Relaxed structures: ScAgGa

In ScAgGa, every Ag atom was replaced by Cd or Au. Each began in the structure of ScAgGa, and the atoms and the lattice relaxed within its symmetry.

ScAgGa (P-6m2), relaxed in r2SCAN (VASP):
{"group": "P-6m2", "cell": {"a": 4.479, "c": 3.179}, "sites": [["Ag", "1d", "1/3", "2/3", 0.5], ["Ga", "1f", "2/3", "1/3", 0.5], ["Sc", "1a", 0, 0, 0]]}

ScAgGa (P-6m2), relaxed in PBEsol (GPAW):
{"group": "P-6m2", "cell": {"a": 4.458, "c": 3.114}, "sites": [["Ag", "1d", "1/3", "2/3", 0.5], ["Ga", "1f", "2/3", "1/3", 0.5], ["Sc", "1a", 0, 0, 0]]}

ScAgGa (P-6m2), relaxed in LDA (Quantum ESPRESSO):
{"group": "P-6m2", "cell": {"a": 4.402, "c": 3.071}, "sites": [["Ag", "1d", "1/3", "2/3", 0.5], ["Ga", "1f", "2/3", "1/3", 0.5], ["Sc", "1a", 0, 0, 0]]}

ScAgGa (P-6m2), relaxed in OFR2 (VASP):
{"group": "P-6m2", "cell": {"a": 4.449, "c": 3.138}, "sites": [["Ag", "1d", "1/3", "2/3", 0.5], ["Ga", "1f", "2/3", "1/3", 0.5], ["Sc", "1a", 0, 0, 0]]}

ScAgGa (P-6m2), relaxed in revTPSS (VASP):
{"group": "P-6m2", "cell": {"a": 4.472, "c": 3.105}, "sites": [["Ag", "1d", "1/3", "2/3", 0.5], ["Ga", "1f", "2/3", "1/3", 0.5], ["Sc", "1a", 0, 0, 0]]}

ScCdGa (P-6m2), unstable to distortion according to a learned potential, relaxed in PBEsol (GPAW):
{"group": "P-6m2", "cell": {"a": 4.532, "c": 3.203}, "sites": [["Cd", "1d", "1/3", "2/3", 0.5], ["Ga", "1f", "2/3", "1/3", 0.5], ["Sc", "1a", 0, 0, 0]]}

ScCdGa (P-6m2), unstable to distortion according to a learned potential, relaxed in LDA (Quantum ESPRESSO):
{"group": "P-6m2", "cell": {"a": 4.468, "c": 3.166}, "sites": [["Cd", "1d", "1/3", "2/3", 0.5], ["Ga", "1f", "2/3", "1/3", 0.5], ["Sc", "1a", 0, 0, 0]]}

ScCdGa (P-6m2), unstable to distortion according to a learned potential, relaxed in OFR2 (VASP):
{"group": "P-6m2", "cell": {"a": 4.533, "c": 3.217}, "sites": [["Cd", "1d", "1/3", "2/3", 0.5], ["Ga", "1f", "2/3", "1/3", 0.5], ["Sc", "1a", 0, 0, 0]]}

ScAuGa (P-6m2), unstable to distortion according to a learned potential, relaxed in LDA (Quantum ESPRESSO):
{"group": "P-6m2", "cell": {"a": 4.36, "c": 3.13}, "sites": [["Au", "1d", "1/3", "2/3", 0.5], ["Ga", "1f", "2/3", "1/3", 0.5], ["Sc", "1a", 0, 0, 0]]}

ScAuGa (P-6m2), unstable to distortion according to a learned potential, relaxed in OFR2 (VASP):
{"group": "P-6m2", "cell": {"a": 4.378, "c": 3.232}, "sites": [["Au", "1d", "1/3", "2/3", 0.5], ["Ga", "1f", "2/3", "1/3", 0.5], ["Sc", "1a", 0, 0, 0]]}

ScAuGa (P-6m2), unstable to distortion according to a learned potential, relaxed in revTPSS (VASP):
{"group": "P-6m2", "cell": {"a": 4.412, "c": 3.177}, "sites": [["Au", "1d", "1/3", "2/3", 0.5], ["Ga", "1f", "2/3", "1/3", 0.5], ["Sc", "1a", 0, 0, 0]]}

ScCdGa (P-6m2), held on the lattice of ScAgGa, relaxed in r2SCAN (VASP):
{"group": "P-6m2", "cell": {"a": 4.479, "c": 3.18}, "sites": [["Cd", "1d", "1/3", "2/3", 0.5], ["Ga", "1f", "2/3", "1/3", 0.5], ["Sc", "1a", 0, 0, 0]]}

ScCdGa (P-6m2), held on the lattice of ScAgGa, relaxed in PBEsol (GPAW):
{"group": "P-6m2", "cell": {"a": 4.458, "c": 3.114}, "sites": [["Cd", "1d", "1/3", "2/3", 0.5], ["Ga", "1f", "2/3", "1/3", 0.5], ["Sc", "1a", 0, 0, 0]]}

ScCdGa (P-6m2), held on the lattice of ScAgGa, relaxed in LDA (Quantum ESPRESSO):
{"group": "P-6m2", "cell": {"a": 4.402, "c": 3.071}, "sites": [["Cd", "1d", "1/3", "2/3", 0.5], ["Ga", "1f", "2/3", "1/3", 0.5], ["Sc", "1a", 0, 0, 0]]}

ScCdGa (P-6m2), held on the lattice of ScAgGa, relaxed in OFR2 (VASP):
{"group": "P-6m2", "cell": {"a": 4.449, "c": 3.138}, "sites": [["Cd", "1d", "1/3", "2/3", 0.5], ["Ga", "1f", "2/3", "1/3", 0.5], ["Sc", "1a", 0, 0, 0]]}
